Relaxed structures: CaO2

Films of CaO2 with (010) faces were cut to different thicknesses. Each has the bulk's composition, and bare surfaces. The in-plane lattice was held at the bulk's, and all atoms relaxed.

The (010) surface of CaO2 (Pna21), 3.6 Å film, relaxed in HSE06 (VASP):
12
Lattice="5.9 0 0 0 7.0975 0 0 0 15.5091" pbc="T T F"
O 2.24 2.662 6.797
O 3.709 2.662 6.797
O 2.24 6.21 6.797
O 3.709 6.21 6.797
Ca 0.025 2.662 7.54
Ca 0.025 6.21 7.54
Ca 2.975 0.887 7.969
Ca 2.975 4.436 7.969
O 0.759 0.887 8.713
O 5.19 0.887 8.713
O 0.759 4.436 8.713
O 5.19 4.436 8.713

The (010) surface of CaO2 (Pna21), 3.6 Å film, relaxed in PBEsol (VASP):
12
Lattice="5.8702 0 0 0 7.0152 0 0 0 15.5091" pbc="T T F"
O 2.22 2.631 6.788
O 3.699 2.631 6.788
O 2.22 6.138 6.788
O 3.699 6.138 6.788
Ca 0.025 2.631 7.529
Ca 0.025 6.138 7.529
Ca 2.96 0.877 7.98
Ca 2.96 4.385 7.98
O 0.764 0.877 8.721
O 5.155 0.877 8.721
O 0.764 4.385 8.721
O 5.155 4.384 8.721

The (010) surface of CaO2 (Pna21), 3.6 Å film, relaxed in r2SCAN (VASP):
12
Lattice="5.9167 0 0 0 7.0634 0 0 0 15.5091" pbc="T T F"
O 2.237 2.649 6.79
O 3.729 2.649 6.79
O 2.237 6.18 6.79
O 3.729 6.18 6.79
Ca 0.025 2.649 7.521
Ca 0.025 6.18 7.521
Ca 2.983 0.883 7.988
Ca 2.983 4.415 7.988
O 0.771 0.883 8.719
O 5.195 0.883 8.719
O 0.771 4.415 8.719
O 5.195 4.415 8.719

The (010) surface of CaO2 (Pna21), 5.4 Å film, relaxed in HSE06 (VASP):
18
Lattice="5.9 0 0 0 7.0975 0 0 0 17.297" pbc="T T F"
Ca 5.858 6.227 6.602
O 2.141 6.009 6.725
O 3.546 6.307 7
O 3.786 2.644 7.081
O 2.338 2.657 7.19
Ca 0.1 2.68 7.371
O 0.526 0.586 8.184
O 5.464 4.757 8.197
Ca 3.015 4.517 8.542
Ca 3.015 0.968 8.755
O 5.464 1.208 9.1
O 0.526 4.135 9.113
Ca 0.1 6.229 9.926
O 2.338 6.205 10.107
O 3.786 6.193 10.216
O 3.546 2.758 10.296
O 2.141 2.46 10.572
Ca 5.858 2.678 10.695

The (010) surface of CaO2 (Pna21), 5.4 Å film, relaxed in PBEsol (VASP):
18
Lattice="5.8702 0 0 0 7.0152 0 0 0 17.297" pbc="T T F"
Ca 5.84 6.152 6.624
O 2.139 6.006 6.8
O 3.568 6.213 7.025
O 3.76 2.604 7.065
O 2.306 2.635 7.171
Ca 0.08 2.643 7.376
O 0.558 0.564 8.192
O 5.399 4.706 8.203
Ca 2.987 4.438 8.585
Ca 2.987 0.931 8.712
O 5.399 1.198 9.094
O 0.558 4.072 9.105
Ca 0.08 6.151 9.921
O 2.306 6.143 10.126
O 3.76 6.112 10.232
O 3.568 2.705 10.272
O 2.139 2.499 10.497
Ca 5.84 2.644 10.673

The (010) surface of CaO2 (Pna21), 5.4 Å film, relaxed in r2SCAN (VASP):
18
Lattice="5.9167 0 0 0 7.0634 0 0 0 17.297" pbc="T T F"
Ca 5.885 6.199 6.606
O 2.164 6.038 6.809
O 3.612 6.258 7.013
O 3.785 2.625 7.067
O 2.316 2.649 7.157
Ca 0.079 2.664 7.367
O 0.554 0.575 8.191
O 5.445 4.738 8.199
Ca 3.009 4.464 8.587
Ca 3.009 0.932 8.71
O 5.445 1.206 9.098
O 0.554 4.107 9.106
Ca 0.079 6.195 9.93
O 2.316 6.181 10.14
O 3.785 6.157 10.23
O 3.612 2.726 10.284
O 2.164 2.506 10.488
Ca 5.885 2.667 10.691

The (010) surface of CaO2 (Pna21), 7.2 Å film, relaxed in HSE06 (VASP):
24
Lattice="5.9 0 0 0 7.0975 0 0 0 19.0848" pbc="T T F"
O 2.253 6.186 6.73
Ca 0.046 6.234 6.799
O 3.698 2.553 6.929
O 3.688 6.326 6.903
O 2.241 2.571 7.039
Ca 5.883 2.618 7.543
Ca 2.985 4.446 8.13
O 5.417 4.733 8.333
O 0.548 0.575 8.362
Ca 2.968 0.875 8.509
O 0.607 4.126 9.116
O 5.364 1.11 9.192
O 2.414 5.988 9.893
O 3.557 2.972 9.969
Ca 0.018 6.223 10.576
O 3.498 6.522 10.723
O 2.467 2.364 10.752
Ca 0.035 2.652 10.955
Ca 2.933 4.48 11.541
O 5.191 4.527 12.046
O 0.738 0.772 12.181
O 0.748 4.545 12.156
Ca 2.996 0.863 12.285
O 5.203 0.912 12.355

The (010) surface of CaO2 (Pna21), 7.2 Å film, relaxed in PBEsol (VASP):
24
Lattice="5.8702 0 0 0 7.0152 0 0 0 19.0848" pbc="T T F"
O 2.237 6.146 6.77
Ca 0.046 6.17 6.824
O 3.686 2.51 6.938
O 3.682 6.254 6.918
O 2.221 2.532 7.052
Ca 5.852 2.589 7.554
Ca 2.969 4.387 8.143
O 0.562 0.553 8.397
O 5.364 4.696 8.359
Ca 2.956 0.865 8.542
O 0.62 4.09 9.126
O 5.321 1.128 9.202
O 2.386 5.887 9.883
O 3.555 2.926 9.959
Ca 0.021 6.15 10.542
O 2.429 2.32 10.726
O 3.497 6.462 10.688
Ca 0.033 2.628 10.942
Ca 2.917 4.426 11.53
O 5.157 4.483 12.033
O 0.751 4.505 12.147
O 0.747 0.761 12.167
Ca 2.981 0.845 12.261
O 5.172 0.869 12.315

The (010) surface of CaO2 (Pna21), 7.2 Å film, relaxed in r2SCAN (VASP):
24
Lattice="5.9167 0 0 0 7.0634 0 0 0 19.0848" pbc="T T F"
Ca 0.046 6.212 6.806
O 2.257 6.191 6.76
O 3.714 2.533 6.926
O 3.716 6.298 6.913
O 2.234 2.551 7.037
Ca 5.899 2.606 7.543
Ca 2.991 4.42 8.134
O 0.565 0.56 8.395
O 5.409 4.725 8.36
Ca 2.978 0.87 8.542
O 0.63 4.112 9.125
O 5.358 1.13 9.199
O 2.4 5.934 9.886
O 3.588 2.951 9.96
Ca 0.019 6.193 10.543
O 2.451 2.339 10.725
O 3.524 6.503 10.69
Ca 0.033 2.643 10.95
Ca 2.94 4.457 11.542
O 5.193 4.512 12.047
O 0.758 0.765 12.171
O 0.756 4.53 12.159
Ca 3.005 0.851 12.279
O 5.215 0.872 12.325
